Relaxed structures: V3Pd

In V3Pd, one V atom in 24 was replaced by Ag, Cd or In. All runs used one cell of 32 atoms, in which the atoms and the lattice relaxed.

Ag substituting for V in V3Pd (Pm-3n), 1 in 24, relaxed in r2SCAN:
{"group": "I-4m2", "cell": {"a": 9.563, "c": 9.63}, "sites": [["Ag", "2d", 0, 0.5, 0.75], ["Pd", "8i", 0, 0.2452, 0.878], ["Pd", "8i", 0, 0.2463, 0.374], ["V", "2a", 0, 0, 0], ["V", "2b", 0, 0, 0.5], ["V", "2c", 0, 0.5, 0.25], ["V", "4e", 0, 0, 0.2502], ["V", "4f", 0, 0.5, 0.019], ["V", "16j", 0.1243, 0.2507, 0.6259], ["V", "16j", 0.1266, 0.2521, 0.1264]]}

Ag substituting for V in V3Pd (Pm-3n), 1 in 24, relaxed in PBEsol:
{"group": "I-4m2", "cell": {"a": 9.502, "c": 9.569}, "sites": [["Ag", "2d", 0, 0.5, 0.75], ["Pd", "8i", 0, 0.2453, 0.8781], ["Pd", "8i", 0, 0.246, 0.3738], ["V", "2a", 0, 0, 0], ["V", "2b", 0, 0, 0.5], ["V", "2c", 0, 0.5, 0.25], ["V", "4e", 0, 0, 0.2499], ["V", "4f", 0, 0.5, 0.0186], ["V", "16j", 0.1242, 0.251, 0.6258], ["V", "16j", 0.1268, 0.2524, 0.1264]]}

Ag substituting for V in V3Pd (Pm-3n), 1 in 24, relaxed in r2SCAN+rVV10:
{"group": "I-4m2", "cell": {"a": 9.535, "c": 9.603}, "sites": [["Ag", "2d", 0, 0.5, 0.75], ["Pd", "8i", 0, 0.2456, 0.8781], ["Pd", "8i", 0, 0.2464, 0.374], ["V", "2a", 0, 0, 0], ["V", "2b", 0, 0, 0.5], ["V", "2c", 0, 0.5, 0.25], ["V", "4e", 0, 0, 0.25], ["V", "4f", 0, 0.5, 0.0187], ["V", "16j", 0.1242, 0.2508, 0.626], ["V", "16j", 0.1266, 0.2521, 0.1264]]}

Ag substituting for V in V3Pd (Pm-3n), 1 in 24, relaxed in HSE06:
{"group": "I-4m2", "cell": {"a": 9.515, "c": 9.596}, "sites": [["Ag", "2d", 0, 0.5, 0.75], ["Pd", "8i", 0, 0.2458, 0.8792], ["Pd", "8i", 0, 0.2462, 0.375], ["V", "2a", 0, 0, 0], ["V", "2b", 0, 0, 0.5], ["V", "2c", 0, 0.5, 0.25], ["V", "4e", 0, 0, 0.2504], ["V", "4f", 0, 0.5, 0.023], ["V", "16j", 0.1227, 0.251, 0.6268], ["V", "16j", 0.1272, 0.2515, 0.1269]]}

Cd substituting for V in V3Pd (Pm-3n), 1 in 24, relaxed in r2SCAN:
{"group": "I-4m2", "cell": {"a": 9.576, "c": 9.653}, "sites": [["Cd", "2d", 0, 0.5, 0.75], ["Pd", "8i", 0, 0.2455, 0.877], ["Pd", "8i", 0, 0.2467, 0.373], ["V", "2a", 0, 0, 0], ["V", "2b", 0, 0, 0.5], ["V", "2c", 0, 0.5, 0.25], ["V", "4e", 0, 0, 0.2501], ["V", "4f", 0, 0.5, 0.0222], ["V", "16j", 0.1251, 0.2492, 0.6247], ["V", "16j", 0.1261, 0.2517, 0.1255]]}

Cd substituting for V in V3Pd (Pm-3n), 1 in 24, relaxed in PBEsol:
{"group": "I-4m2", "cell": {"a": 9.515, "c": 9.59}, "sites": [["Cd", "2d", 0, 0.5, 0.75], ["Pd", "8i", 0, 0.2456, 0.8772], ["Pd", "8i", 0, 0.2465, 0.3729], ["V", "2a", 0, 0, 0], ["V", "2b", 0, 0, 0.5], ["V", "2c", 0, 0.5, 0.25], ["V", "4e", 0, 0, 0.2499], ["V", "4f", 0, 0.5, 0.0216], ["V", "16j", 0.1249, 0.2493, 0.6245], ["V", "16j", 0.1264, 0.2518, 0.1256]]}

Cd substituting for V in V3Pd (Pm-3n), 1 in 24, relaxed in r2SCAN+rVV10:
{"group": "I-4m2", "cell": {"a": 9.549, "c": 9.625}, "sites": [["Cd", "2d", 0, 0.5, 0.75], ["Pd", "8i", 0, 0.2457, 0.8771], ["Pd", "8i", 0, 0.2467, 0.373], ["V", "2a", 0, 0, 0], ["V", "2b", 0, 0, 0.5], ["V", "2c", 0, 0.5, 0.25], ["V", "4e", 0, 0, 0.2499], ["V", "4f", 0, 0.5, 0.0217], ["V", "16j", 0.125, 0.2493, 0.6247], ["V", "16j", 0.1262, 0.2516, 0.1256]]}

Cd substituting for V in V3Pd (Pm-3n), 1 in 24, relaxed in HSE06:
{"group": "I-4m2", "cell": {"a": 9.534, "c": 9.611}, "sites": [["Cd", "2d", 0, 0.5, 0.75], ["Pd", "8i", 0, 0.2455, 0.8775], ["Pd", "8i", 0, 0.2465, 0.3736], ["V", "2a", 0, 0, 0], ["V", "2b", 0, 0, 0.5], ["V", "2c", 0, 0.5, 0.25], ["V", "4e", 0, 0, 0.2508], ["V", "4f", 0, 0.5, 0.0257], ["V", "16j", 0.1245, 0.2494, 0.6253], ["V", "16j", 0.1267, 0.2513, 0.1255]]}

In substituting for V in V3Pd (Pm-3n), 1 in 24, relaxed in r2SCAN:
{"group": "I-4m2", "cell": {"a": 9.582, "c": 9.666}, "sites": [["In", "2d", 0, 0.5, 0.75], ["Pd", "8i", 0, 0.2454, 0.8762], ["Pd", "8i", 0, 0.2472, 0.3723], ["V", "2a", 0, 0, 0], ["V", "2b", 0, 0, 0.5], ["V", "2c", 0, 0.5, 0.25], ["V", "4e", 0, 0, 0.2503], ["V", "4f", 0, 0.5, 0.0229], ["V", "16j", 0.1256, 0.2483, 0.6238], ["V", "16j", 0.1256, 0.2514, 0.125]]}

In substituting for V in V3Pd (Pm-3n), 1 in 24, relaxed in PBEsol:
{"group": "I-4m2", "cell": {"a": 9.522, "c": 9.604}, "sites": [["In", "2d", 0, 0.5, 0.75], ["Pd", "8i", 0, 0.2456, 0.8764], ["Pd", "8i", 0, 0.2471, 0.3722], ["V", "2a", 0, 0, 0], ["V", "2b", 0, 0, 0.5], ["V", "2c", 0, 0.5, 0.25], ["V", "4e", 0, 0, 0.25], ["V", "4f", 0, 0.5, 0.0225], ["V", "16j", 0.1254, 0.2483, 0.6236], ["V", "16j", 0.1259, 0.2515, 0.125]]}

In substituting for V in V3Pd (Pm-3n), 1 in 24, relaxed in r2SCAN+rVV10:
{"group": "I-4m2", "cell": {"a": 9.555, "c": 9.639}, "sites": [["In", "2d", 0, 0.5, 0.75], ["Pd", "8i", 0, 0.2456, 0.8763], ["Pd", "8i", 0, 0.2472, 0.3723], ["V", "2a", 0, 0, 0], ["V", "2b", 0, 0, 0.5], ["V", "2c", 0, 0.5, 0.25], ["V", "4e", 0, 0, 0.2501], ["V", "4f", 0, 0.5, 0.0226], ["V", "16j", 0.1255, 0.2484, 0.6238], ["V", "16j", 0.1257, 0.2513, 0.125]]}

In substituting for V in V3Pd (Pm-3n), 1 in 24, relaxed in HSE06:
{"group": "I-4m2", "cell": {"a": 9.54, "c": 9.621}, "sites": [["In", "2d", 0, 0.5, 0.75], ["Pd", "8i", 0, 0.2453, 0.8766], ["Pd", "8i", 0, 0.2471, 0.3728], ["V", "2a", 0, 0, 0], ["V", "2b", 0, 0, 0.5], ["V", "2c", 0, 0.5, 0.25], ["V", "4e", 0, 0, 0.2523], ["V", "4f", 0, 0.5, 0.0261], ["V", "16j", 0.1258, 0.2487, 0.6245], ["V", "16j", 0.126, 0.2511, 0.1247]]}
